Relaxed structures: In2Ga3AsSb4

Films of In2Ga3AsSb4 with (100) faces were cut to different thicknesses. Each has the bulk's composition, and bare surfaces. Indices refer to the conventional cell of the ordered crystal (Imm2). On the tetragonal axes of the simpler crystal in which Ga and In aren't told apart, (100) is of the type {100}. The in-plane lattice was held at the bulk's, and all atoms relaxed.

The (100) surface of In2Ga3AsSb4 (Imm2), 4.4 Å film, relaxed in r2SCAN:
20
Lattice="31.1106 0 0 0 4.3977 0 0 0 15.1857" pbc="T T F"
Sb 10.769 0 5.896
Sb 23.047 0 6.221
As 4.627 0 6.333
Sb 16.781 0 6.332
Sb 29.15 0 6.315
In 9.566 2.199 7.108
In 3.505 2.199 7.253
Ga 21.987 2.199 7.282
Ga 15.721 2.199 7.367
Ga 28.178 2.199 7.455
Ga 12.622 0 7.73
Ga 0.166 0 7.819
Ga 6.432 0 7.904
In 19.06 0 7.933
In 25.121 0 8.077
Sb 1.225 2.199 8.854
Sb 13.595 2.199 8.87
As 20.182 2.199 8.852
Sb 7.492 2.199 8.964
Sb 26.324 2.199 9.289

The (100) surface of In2Ga3AsSb4 (Imm2), 4.4 Å film, relaxed in PBEsol:
20
Lattice="30.926 0 0 0 4.385 0 0 0 15.1857" pbc="T T F"
Sb 10.696 0 5.87
Sb 22.937 0 6.207
As 4.615 0 6.33
Sb 28.936 0 6.293
Sb 16.662 0 6.364
In 9.523 2.192 7.107
In 3.497 2.192 7.259
Ga 21.884 2.192 7.277
Ga 15.614 2.192 7.41
Ga 27.997 2.192 7.464
Ga 12.534 0 7.721
Ga 0.151 0 7.775
Ga 6.421 0 7.909
In 18.96 0 7.927
In 24.986 0 8.078
Sb 1.199 2.192 8.822
Sb 13.473 2.192 8.892
As 20.078 2.192 8.856
Sb 7.474 2.192 8.979
Sb 26.159 2.192 9.316

The (100) surface of In2Ga3AsSb4 (Imm2), 6.6 Å film, relaxed in r2SCAN:
30
Lattice="31.1106 0 0 0 4.3977 0 0 0 17.3713" pbc="T T F"
Sb 17.136 0 6.145
Sb 11.185 0 6.221
Sb 23.035 0 6.16
Sb 29.542 0 6.274
As 4.822 0 6.414
In 3.446 2.199 6.893
In 9.618 2.199 6.872
Ga 15.866 2.199 6.91
Ga 28.221 2.199 6.947
Ga 21.8 2.199 6.973
Ga 5.857 0 8.686
Ga 12.3 0 8.686
In 18.487 0 8.686
In 24.418 0 8.686
Ga 30.763 0 8.686
Sb 1.228 2.199 8.686
Sb 7.439 2.199 8.686
Sb 13.89 2.199 8.686
As 20.05 2.199 8.686
Sb 26.217 2.199 8.686
Ga 21.8 2.199 10.398
Ga 28.221 2.199 10.424
In 3.446 2.199 10.478
In 9.618 2.199 10.499
Ga 15.866 2.199 10.461
As 4.822 0 10.957
Sb 11.185 0 11.15
Sb 29.542 0 11.098
Sb 17.136 0 11.227
Sb 23.035 0 11.211

The (100) surface of In2Ga3AsSb4 (Imm2), 6.6 Å film, relaxed in PBEsol:
30
Lattice="30.926 0 0 0 4.385 0 0 0 17.3713" pbc="T T F"
Sb 17.043 0 6.15
Sb 11.12 0 6.224
Sb 22.914 0 6.162
Sb 29.378 0 6.275
As 4.802 0 6.408
In 3.431 2.192 6.914
In 9.564 2.192 6.896
Ga 15.779 2.192 6.932
Ga 21.683 2.192 6.989
Ga 28.063 2.192 6.967
Ga 5.799 0 8.686
Ga 12.201 0 8.686
In 18.359 0 8.686
In 24.256 0 8.686
Ga 30.564 0 8.686
Sb 1.213 2.192 8.686
Sb 7.38 2.192 8.686
Sb 13.79 2.192 8.686
As 19.917 2.192 8.686
Sb 26.049 2.192 8.686
Ga 15.779 2.192 10.44
Ga 21.683 2.192 10.383
Ga 28.063 2.192 10.405
In 3.431 2.192 10.457
In 9.564 2.192 10.475
As 4.802 0 10.963
Sb 11.12 0 11.148
Sb 29.378 0 11.097
Sb 17.043 0 11.221
Sb 22.914 0 11.209

The (100) surface of In2Ga3AsSb4 (Imm2), 8.7 Å film, relaxed in r2SCAN:
40
Lattice="31.1106 0 0 0 4.3977 0 0 0 19.557" pbc="T T F"
Sb 29.281 0 5.918
As 4.923 0 5.953
Sb 11.501 0 6.29
Sb 22.712 0 6.443
In 3.587 2.199 6.525
Sb 17.26 0 6.629
Ga 28.111 2.199 6.834
In 9.929 2.199 6.934
Ga 16.017 2.199 7.449
Ga 21.678 2.199 7.518
Ga 6.037 0 8.147
Ga 30.855 0 8.08
Sb 1.277 2.199 8.116
Sb 7.552 2.199 8.398
In 24.513 0 8.649
Sb 26.279 2.199 8.717
Ga 12.471 0 8.779
Sb 13.982 2.199 9.126
In 18.583 0 9.154
As 20.111 2.199 9.382
As 4.556 0 10.175
Sb 29.537 0 10.431
In 3.027 2.199 10.403
Sb 10.724 0 10.84
Ga 28.026 2.199 10.778
In 8.958 2.199 10.908
Sb 23.107 0 11.159
Sb 16.832 0 11.441
Ga 21.593 2.199 11.41
Ga 15.3 2.199 11.477
Ga 6.123 0 12.039
Ga 0.462 0 12.108
In 25.484 0 12.623
Ga 12.556 0 12.723
Sb 1.705 2.199 12.928
In 19.143 0 13.032
Sb 7.157 2.199 13.114
Sb 27.056 2.199 13.267
Sb 13.726 2.199 13.639
As 20.478 2.199 13.604

The (100) surface of In2Ga3AsSb4 (Imm2), 8.7 Å film, relaxed in PBEsol:
40
Lattice="30.926 0 0 0 4.385 0 0 0 19.557" pbc="T T F"
As 4.907 0 5.909
Sb 29.071 0 5.889
Sb 11.475 0 6.317
Sb 22.548 0 6.472
In 3.581 2.192 6.513
Sb 17.185 0 6.69
Ga 27.923 2.192 6.835
In 9.908 2.192 6.976
Ga 15.947 2.192 7.518
Ga 21.536 2.192 7.571
Ga 30.659 0 8.028
Ga 6.009 0 8.104
Sb 1.258 2.192 8.065
Sb 7.51 2.192 8.388
In 24.346 0 8.662
Sb 26.102 2.192 8.722
Ga 12.406 0 8.809
In 18.464 0 9.222
Sb 13.905 2.192 9.179
As 19.983 2.192 9.446
As 4.52 0 10.111
In 3.001 2.192 10.335
Sb 29.368 0 10.378
Ga 27.869 2.192 10.748
Sb 10.639 0 10.835
In 8.883 2.192 10.895
Sb 22.973 0 11.169
Sb 16.721 0 11.492
Ga 15.196 2.192 11.529
Ga 21.472 2.192 11.453
Ga 0.484 0 12.039
Ga 6.073 0 11.986
In 25.371 0 12.581
Ga 12.46 0 12.722
Sb 1.722 2.192 12.867
In 19.044 0 13.044
Sb 7.085 2.192 13.085
Sb 26.938 2.192 13.24
As 20.37 2.192 13.648
Sb 13.608 2.192 13.668
